Trigonal MgCdMnO3 from first principles

This crystal was built from MgCdZnO3 (P3m1; itself made from ZnO by substitution) by replacing Zn by Mn.

Method
PBEsol: plane-wave DFT (VASP), gave the structure
MACE-MPA-0: machine-learned potential, relaxed for itself

Computing times, on virtual CPUs of a shared server
Method | k-points | One run
PBEsol (VASP) | 12×12×2 | 3.8 min on 6 CPUs
MACE-MPA-0 | n/a | under 1 s on 1 CPU
One run is the wall time to compute the 12-atom cell from scratch, at fixed geometry with those k-points, plus any analysis of its bands, orbitals and charges, which differs between methods.

PBEsol often misses the gap of magnetic compounds like this one. The formation energy's elemental references include antiferromagnetic fcc Mn. The spins were started parallel, and another order may lie lower.

Structure
{"space_group": "P3m1 (No. 156)", "abc_angstrom": [3.42, 3.42, 16.225], "angles": [90, 90, 120], "sites": [["O", "1b", 0.3333, 0.6667, 0.2928], ["O", "1a", 0, 0, 0.1026], ["O", "1b", 0.3333, 0.6667, 0.639], ["O", "1a", 0, 0, 0.49], ["O", "1b", 0.3333, 0.6667, 0.9473], ["O", "1a", 0, 0, 0.7947], ["Mg", "1a", 0, 0, 0.9821], ["Mg", "1b", 0.3333, 0.6667, 0.8271], ["Mn", "1b", 0.3333, 0.6667, 0.5115], ["Mn", "1a", 0, 0, 0.6712], ["Cd", "1b", 0.3333, 0.6667, 0.1568], ["Cd", "1a", 0, 0, 0.3455]]}

Stability
At 0 K, MACE-MPA-0 finds no imaginary vibration in a supercell of 48 atoms.

Properties
Property | PBEsol | MACE-MPA-0
Formation energy (eV/atom) | −1.624 | n/a
Spin moment per atom (μB) | 0.81 | n/a
Volume per atom (Å³) | 13.69 | 14.46
Bulk modulus (GPa) | n/a | 84

It has no band gap in PBEsol, and the states at the Fermi level are mainly Mn d and O p.